Relaxed structures: Ca2InSbO6

Biaxial strain was applied to Ca2InSbO6 in the (100) plane. Positive strain is tensile. Indices refer to the conventional cell of the ordered crystal (C2/m). The atoms and the rest of the lattice relaxed, so that the only stress is the imposed one.

Ca2InSbO6 (C2/m), relaxed in PBEsol (our DFT code):
{"group": "C2/m", "cell": {"a": 9.688, "b": 5.647, "c": 5.615, "beta": 124.67}, "sites": [["Ca", "4i", 0.2485, 0, 0.7239], ["In", "2a", 0, 0, 0], ["O", "4i", 0.2366, 0.5, 0.8525], ["O", "8j", 0.0665, 0.2564, 0.328], ["Sb", "2d", 0, 0.5, 0.5]]}

Ca2InSbO6 (C2/m), relaxed in optPBE-vdW (VASP):
{"group": "C2/m", "cell": {"a": 9.828, "b": 5.722, "c": 5.689, "beta": 124.65}, "sites": [["Ca", "4i", 0.2485, 0, 0.7242], ["In", "2a", 0, 0, 0], ["O", "4i", 0.2361, 0.5, 0.8523], ["O", "8j", 0.0665, 0.2566, 0.3282], ["Sb", "2d", 0, 0.5, 0.5]]}

Ca2InSbO6 (C2/m), -1.6% biaxial strain in the (100) plane, relaxed in r2SCAN (our DFT code):
{"group": "C2/m", "cell": {"a": 9.706, "b": 5.558, "c": 5.532, "beta": 123.75}, "sites": [["Ca", "4i", 0.2479, 0, 0.7251], ["In", "2a", 0, 0, 0], ["O", "4i", 0.2344, 0.5, 0.845], ["O", "8j", 0.065, 0.2558, 0.326], ["Sb", "2d", 0, 0.5, 0.5]]}

Ca2InSbO6 (C2/m), -1.6% biaxial strain in the (100) plane, relaxed in PBEsol (our DFT code):
{"group": "C2/m", "cell": {"a": 9.708, "b": 5.557, "c": 5.525, "beta": 123.63}, "sites": [["Ca", "4i", 0.2481, 0, 0.7236], ["In", "2a", 0, 0, 0], ["O", "4i", 0.2344, 0.5, 0.8486], ["O", "8j", 0.068, 0.2551, 0.3283], ["Sb", "2d", 0, 0.5, 0.5]]}

Ca2InSbO6 (C2/m), -1.6% biaxial strain in the (100) plane, relaxed in optPBE-vdW (VASP):
{"group": "C2/m", "cell": {"a": 9.851, "b": 5.63, "c": 5.598, "beta": 123.63}, "sites": [["Ca", "4i", 0.2481, 0, 0.7239], ["In", "2a", 0, 0, 0], ["O", "4i", 0.2338, 0.5, 0.8483], ["O", "8j", 0.0679, 0.2554, 0.3284], ["Sb", "2d", 0, 0.5, 0.5]]}

Ca2InSbO6 (C2/m), -0.8% biaxial strain in the (100) plane, relaxed in r2SCAN (our DFT code):
{"group": "C2/m", "cell": {"a": 9.696, "b": 5.604, "c": 5.577, "beta": 124.27}, "sites": [["Ca", "4i", 0.2482, 0, 0.7254], ["In", "2a", 0, 0, 0], ["O", "4i", 0.2355, 0.5, 0.8468], ["O", "8j", 0.0643, 0.2564, 0.3258], ["Sb", "2d", 0, 0.5, 0.5]]}

Ca2InSbO6 (C2/m), -0.8% biaxial strain in the (100) plane, relaxed in PBEsol (our DFT code):
{"group": "C2/m", "cell": {"a": 9.696, "b": 5.602, "c": 5.57, "beta": 124.17}, "sites": [["Ca", "4i", 0.2483, 0, 0.7238], ["In", "2a", 0, 0, 0], ["O", "4i", 0.2356, 0.5, 0.8506], ["O", "8j", 0.0672, 0.2558, 0.3281], ["Sb", "2d", 0, 0.5, 0.5]]}

Ca2InSbO6 (C2/m), -0.8% biaxial strain in the (100) plane, relaxed in optPBE-vdW (VASP):
{"group": "C2/m", "cell": {"a": 9.838, "b": 5.676, "c": 5.644, "beta": 124.16}, "sites": [["Ca", "4i", 0.2484, 0, 0.7241], ["In", "2a", 0, 0, 0], ["O", "4i", 0.235, 0.5, 0.8503], ["O", "8j", 0.0671, 0.256, 0.3283], ["Sb", "2d", 0, 0.5, 0.5]]}

Ca2InSbO6 (C2/m), +0.8% biaxial strain in the (100) plane, relaxed in r2SCAN (our DFT code):
{"group": "C2/m", "cell": {"a": 9.682, "b": 5.694, "c": 5.667, "beta": 125.21}, "sites": [["Ca", "4i", 0.2484, 0, 0.7257], ["In", "2a", 0, 0, 0], ["O", "4i", 0.2373, 0.5, 0.85], ["O", "8j", 0.063, 0.2576, 0.3257], ["Sb", "2d", 0, 0.5, 0.5]]}

Ca2InSbO6 (C2/m), +0.8% biaxial strain in the (100) plane, relaxed in PBEsol (our DFT code):
{"group": "C2/m", "cell": {"a": 9.681, "b": 5.692, "c": 5.66, "beta": 125.15}, "sites": [["Ca", "4i", 0.2486, 0, 0.7238], ["In", "2a", 0, 0, 0], ["O", "4i", 0.2375, 0.5, 0.8543], ["O", "8j", 0.0659, 0.257, 0.328], ["Sb", "2d", 0, 0.5, 0.5]]}

Ca2InSbO6 (C2/m), +0.8% biaxial strain in the (100) plane, relaxed in optPBE-vdW (VASP):
{"group": "C2/m", "cell": {"a": 9.82, "b": 5.768, "c": 5.735, "beta": 125.11}, "sites": [["Ca", "4i", 0.2486, 0, 0.7242], ["In", "2a", 0, 0, 0], ["O", "4i", 0.2371, 0.5, 0.8541], ["O", "8j", 0.0659, 0.2573, 0.3283], ["Sb", "2d", 0, 0.5, 0.5]]}

Ca2InSbO6 (C2/m), +1.6% biaxial strain in the (100) plane, relaxed in r2SCAN (our DFT code):
{"group": "C2/m", "cell": {"a": 9.678, "b": 5.739, "c": 5.712, "beta": 125.64}, "sites": [["Ca", "4i", 0.2485, 0, 0.7257], ["In", "2a", 0, 0, 0], ["O", "4i", 0.2382, 0.5, 0.8515], ["O", "8j", 0.0625, 0.2582, 0.3258], ["Sb", "2d", 0, 0.5, 0.5]]}

Ca2InSbO6 (C2/m), +1.6% biaxial strain in the (100) plane, relaxed in PBEsol (our DFT code):
{"group": "C2/m", "cell": {"a": 9.676, "b": 5.737, "c": 5.705, "beta": 125.59}, "sites": [["Ca", "4i", 0.2487, 0, 0.7236], ["In", "2a", 0, 0, 0], ["O", "4i", 0.2384, 0.5, 0.856], ["O", "8j", 0.0653, 0.2576, 0.3281], ["Sb", "2d", 0, 0.5, 0.5]]}

Ca2InSbO6 (C2/m), +1.6% biaxial strain in the (100) plane, relaxed in optPBE-vdW (VASP):
{"group": "C2/m", "cell": {"a": 9.814, "b": 5.814, "c": 5.78, "beta": 125.54}, "sites": [["Ca", "4i", 0.2487, 0, 0.7241], ["In", "2a", 0, 0, 0], ["O", "4i", 0.238, 0.5, 0.8559], ["O", "8j", 0.0654, 0.2579, 0.3285], ["Sb", "2d", 0, 0.5, 0.5]]}

Ca2InSbO6 (C2/m), +1.6% biaxial strain in the (100) plane, other dimensions held, relaxed in r2SCAN (our DFT code):
{"group": "C2/m", "cell": {"a": 9.739, "b": 5.739, "c": 5.712, "beta": 125.18}, "sites": [["Ca", "4i", 0.2482, 0, 0.7248], ["In", "2a", 0, 0, 0], ["O", "4i", 0.237, 0.5, 0.8488], ["O", "8j", 0.0627, 0.2579, 0.3258], ["Sb", "2d", 0, 0.5, 0.5]]}

Ca2InSbO6 (C2/m), +1.6% biaxial strain in the (100) plane, other dimensions held, relaxed in PBEsol (our DFT code):
{"group": "C2/m", "cell": {"a": 9.738, "b": 5.737, "c": 5.705, "beta": 125.1}, "sites": [["Ca", "4i", 0.2483, 0, 0.7227], ["In", "2a", 0, 0, 0], ["O", "4i", 0.2371, 0.5, 0.8532], ["O", "8j", 0.0656, 0.2573, 0.3282], ["Sb", "2d", 0, 0.5, 0.5]]}

Ca2InSbO6 (C2/m), +1.6% biaxial strain in the (100) plane, other dimensions held, relaxed in optPBE-vdW (VASP):
{"group": "C2/m", "cell": {"a": 9.88, "b": 5.814, "c": 5.78, "beta": 125.07}, "sites": [["Ca", "4i", 0.2484, 0, 0.7232], ["In", "2a", 0, 0, 0], ["O", "4i", 0.2367, 0.5, 0.8533], ["O", "8j", 0.0658, 0.2576, 0.3286], ["Sb", "2d", 0, 0.5, 0.5]]}
